Relaxed structures: Sr2Mo2NO5

In Sr2Mo2NO5, every Sr atom was replaced by Ca, Ba or Pb. Each began in the structure of Sr2Mo2NO5, and the atoms and the lattice relaxed within its symmetry.

Sr2Mo2NO5 (P4/mmm), unstable to distortion according to a learned potential, relaxed in PBEsol (our DFT code):
{"group": "P4/mmm", "cell": {"a": 3.936, "c": 7.939}, "sites": [["Mo", "2h", 0.5, 0.5, 0.2602], ["N", "1d", 0.5, 0.5, 0.5], ["O", "1c", 0.5, 0.5, 0], ["O", "4i", 0, 0.5, 0.249], ["Sr", "1a", 0, 0, 0], ["Sr", "1b", 0, 0, 0.5]]}

Sr2Mo2NO5 (P4/mmm), unstable to distortion according to a learned potential, relaxed in vdW-DF3-opt1 (Quantum ESPRESSO):
{"group": "P4/mmm", "cell": {"a": 3.949, "c": 7.954}, "sites": [["Mo", "2h", 0.5, 0.5, 0.2601], ["N", "1d", 0.5, 0.5, 0.5], ["O", "1c", 0.5, 0.5, 0], ["O", "4i", 0, 0.5, 0.2489], ["Sr", "1a", 0, 0, 0], ["Sr", "1b", 0, 0, 0.5]]}

Sr2Mo2NO5 (P4/mmm), unstable to distortion according to a learned potential, relaxed in r2SCAN+rVV10 (our DFT code):
{"group": "P4/mmm", "cell": {"a": 3.949, "c": 7.946}, "sites": [["Mo", "2h", 0.5, 0.5, 0.2606], ["N", "1d", 0.5, 0.5, 0.5], ["O", "1c", 0.5, 0.5, 0], ["O", "4i", 0, 0.5, 0.2492], ["Sr", "1a", 0, 0, 0], ["Sr", "1b", 0, 0, 0.5]]}

Sr2Mo2NO5 (P4/mmm), unstable to distortion according to a learned potential, relaxed in HSE06 (our DFT code):
{"group": "P4/mmm", "cell": {"a": 3.939, "c": 7.933}, "sites": [["Mo", "2h", 0.5, 0.5, 0.2617], ["N", "1d", 0.5, 0.5, 0.5], ["O", "1c", 0.5, 0.5, 0], ["O", "4i", 0, 0.5, 0.2506], ["Sr", "1a", 0, 0, 0], ["Sr", "1b", 0, 0, 0.5]]}

Ca2Mo2NO5 (P4/mmm), unstable to distortion according to a learned potential, relaxed in PBEsol (our DFT code):
{"group": "P4/mmm", "cell": {"a": 3.889, "c": 7.881}, "sites": [["Ca", "1a", 0, 0, 0], ["Ca", "1b", 0, 0, 0.5], ["Mo", "2h", 0.5, 0.5, 0.2591], ["N", "1d", 0.5, 0.5, 0.5], ["O", "1c", 0.5, 0.5, 0], ["O", "4i", 0, 0.5, 0.247]]}

Ca2Mo2NO5 (P4/mmm), unstable to distortion according to a learned potential, relaxed in vdW-DF3-opt1 (Quantum ESPRESSO):
{"group": "P4/mmm", "cell": {"a": 3.899, "c": 7.893}, "sites": [["Ca", "1a", 0, 0, 0], ["Ca", "1b", 0, 0, 0.5], ["Mo", "2h", 0.5, 0.5, 0.259], ["N", "1d", 0.5, 0.5, 0.5], ["O", "1c", 0.5, 0.5, 0], ["O", "4i", 0, 0.5, 0.2468]]}

Ca2Mo2NO5 (P4/mmm), unstable to distortion according to a learned potential, relaxed in r2SCAN+rVV10 (our DFT code):
{"group": "P4/mmm", "cell": {"a": 3.898, "c": 7.885}, "sites": [["Ca", "1a", 0, 0, 0], ["Ca", "1b", 0, 0, 0.5], ["Mo", "2h", 0.5, 0.5, 0.2595], ["N", "1d", 0.5, 0.5, 0.5], ["O", "1c", 0.5, 0.5, 0], ["O", "4i", 0, 0.5, 0.247]]}

Ca2Mo2NO5 (P4/mmm), unstable to distortion according to a learned potential, relaxed in HSE06 (our DFT code):
{"group": "P4/mmm", "cell": {"a": 3.89, "c": 7.872}, "sites": [["Ca", "1a", 0, 0, 0], ["Ca", "1b", 0, 0, 0.5], ["Mo", "2h", 0.5, 0.5, 0.2606], ["N", "1d", 0.5, 0.5, 0.5], ["O", "1c", 0.5, 0.5, 0], ["O", "4i", 0, 0.5, 0.2486]]}

Ba2Mo2NO5 (P4/mmm), unstable to distortion according to a learned potential, relaxed in PBEsol (our DFT code):
{"group": "P4/mmm", "cell": {"a": 4.005, "c": 8.037}, "sites": [["Ba", "1a", 0, 0, 0], ["Ba", "1b", 0, 0, 0.5], ["Mo", "2h", 0.5, 0.5, 0.2615], ["N", "1d", 0.5, 0.5, 0.5], ["O", "1c", 0.5, 0.5, 0], ["O", "4i", 0, 0.5, 0.2511]]}

Ba2Mo2NO5 (P4/mmm), unstable to distortion according to a learned potential, relaxed in vdW-DF3-opt1 (Quantum ESPRESSO):
{"group": "P4/mmm", "cell": {"a": 4.028, "c": 8.071}, "sites": [["Ba", "1a", 0, 0, 0], ["Ba", "1b", 0, 0, 0.5], ["Mo", "2h", 0.5, 0.5, 0.2615], ["N", "1d", 0.5, 0.5, 0.5], ["O", "1c", 0.5, 0.5, 0], ["O", "4i", 0, 0.5, 0.2511]]}

Ba2Mo2NO5 (P4/mmm), unstable to distortion according to a learned potential, relaxed in r2SCAN+rVV10 (our DFT code):
{"group": "P4/mmm", "cell": {"a": 4.025, "c": 8.057}, "sites": [["Ba", "1a", 0, 0, 0], ["Ba", "1b", 0, 0, 0.5], ["Mo", "2h", 0.5, 0.5, 0.262], ["N", "1d", 0.5, 0.5, 0.5], ["O", "1c", 0.5, 0.5, 0], ["O", "4i", 0, 0.5, 0.2514]]}

Ba2Mo2NO5 (P4/mmm), unstable to distortion according to a learned potential, relaxed in HSE06 (our DFT code):
{"group": "P4/mmm", "cell": {"a": 4.012, "c": 8.041}, "sites": [["Ba", "1a", 0, 0, 0], ["Ba", "1b", 0, 0, 0.5], ["Mo", "2h", 0.5, 0.5, 0.2632], ["N", "1d", 0.5, 0.5, 0.5], ["O", "1c", 0.5, 0.5, 0], ["O", "4i", 0, 0.5, 0.2526]]}

Pb2Mo2NO5 (P4/mmm), unstable to distortion according to a learned potential, relaxed in PBEsol (our DFT code):
{"group": "P4/mmm", "cell": {"a": 3.948, "c": 8.031}, "sites": [["Mo", "2h", 0.5, 0.5, 0.2601], ["N", "1d", 0.5, 0.5, 0.5], ["O", "1c", 0.5, 0.5, 0], ["O", "4i", 0, 0.5, 0.249], ["Pb", "1a", 0, 0, 0], ["Pb", "1b", 0, 0, 0.5]]}

Pb2Mo2NO5 (P4/mmm), unstable to distortion according to a learned potential, relaxed in vdW-DF3-opt1 (Quantum ESPRESSO):
{"group": "P4/mmm", "cell": {"a": 3.963, "c": 8.047}, "sites": [["Mo", "2h", 0.5, 0.5, 0.2601], ["N", "1d", 0.5, 0.5, 0.5], ["O", "1c", 0.5, 0.5, 0], ["O", "4i", 0, 0.5, 0.2489], ["Pb", "1a", 0, 0, 0], ["Pb", "1b", 0, 0, 0.5]]}

Pb2Mo2NO5 (P4/mmm), unstable to distortion according to a learned potential, relaxed in r2SCAN+rVV10 (our DFT code):
{"group": "P4/mmm", "cell": {"a": 3.961, "c": 8.032}, "sites": [["Mo", "2h", 0.5, 0.5, 0.2606], ["N", "1d", 0.5, 0.5, 0.5], ["O", "1c", 0.5, 0.5, 0], ["O", "4i", 0, 0.5, 0.2491], ["Pb", "1a", 0, 0, 0], ["Pb", "1b", 0, 0, 0.5]]}

Pb2Mo2NO5 (P4/mmm), unstable to distortion according to a learned potential, relaxed in HSE06 (our DFT code):
{"group": "P4/mmm", "cell": {"a": 3.951, "c": 8.028}, "sites": [["Mo", "2h", 0.5, 0.5, 0.262], ["N", "1d", 0.5, 0.5, 0.5], ["O", "1c", 0.5, 0.5, 0], ["O", "4i", 0, 0.5, 0.2507], ["Pb", "1a", 0, 0, 0], ["Pb", "1b", 0, 0, 0.5]]}

Ca2Mo2NO5 (P4/mmm), held on the lattice of Sr2Mo2NO5, relaxed in r2SCAN (our DFT code):
{"group": "P4/mmm", "cell": {"a": 3.959, "c": 7.966}, "sites": [["Ca", "1a", 0, 0, 0], ["Ca", "1b", 0, 0, 0.5], ["Mo", "2h", 0.5, 0.5, 0.2607], ["N", "1d", 0.5, 0.5, 0.5], ["O", "1c", 0.5, 0.5, 0], ["O", "4i", 0, 0.5, 0.2489]]}

Ca2Mo2NO5 (P4/mmm), held on the lattice of Sr2Mo2NO5, relaxed in PBEsol (our DFT code):
{"group": "P4/mmm", "cell": {"a": 3.936, "c": 7.939}, "sites": [["Ca", "1a", 0, 0, 0], ["Ca", "1b", 0, 0, 0.5], ["Mo", "2h", 0.5, 0.5, 0.2598], ["N", "1d", 0.5, 0.5, 0.5], ["O", "1c", 0.5, 0.5, 0], ["O", "4i", 0, 0.5, 0.2482]]}

Ca2Mo2NO5 (P4/mmm), held on the lattice of Sr2Mo2NO5, relaxed in vdW-DF3-opt1 (Quantum ESPRESSO):
{"group": "P4/mmm", "cell": {"a": 3.949, "c": 7.954}, "sites": [["Ca", "1a", 0, 0, 0], ["Ca", "1b", 0, 0, 0.5], ["Mo", "2h", 0.5, 0.5, 0.2597], ["N", "1d", 0.5, 0.5, 0.5], ["O", "1c", 0.5, 0.5, 0], ["O", "4i", 0, 0.5, 0.248]]}

Ca2Mo2NO5 (P4/mmm), held on the lattice of Sr2Mo2NO5, relaxed in r2SCAN+rVV10 (our DFT code):
{"group": "P4/mmm", "cell": {"a": 3.949, "c": 7.947}, "sites": [["Ca", "1a", 0, 0, 0], ["Ca", "1b", 0, 0, 0.5], ["Mo", "2h", 0.5, 0.5, 0.2603], ["N", "1d", 0.5, 0.5, 0.5], ["O", "1c", 0.5, 0.5, 0], ["O", "4i", 0, 0.5, 0.2483]]}

Ca2Mo2NO5 (P4/mmm), held on the lattice of Sr2Mo2NO5, relaxed in HSE06 (our DFT code):
{"group": "P4/mmm", "cell": {"a": 3.939, "c": 7.934}, "sites": [["Ca", "1a", 0, 0, 0], ["Ca", "1b", 0, 0, 0.5], ["Mo", "2h", 0.5, 0.5, 0.2616], ["N", "1d", 0.5, 0.5, 0.5], ["O", "1c", 0.5, 0.5, 0], ["O", "4i", 0, 0.5, 0.2501]]}
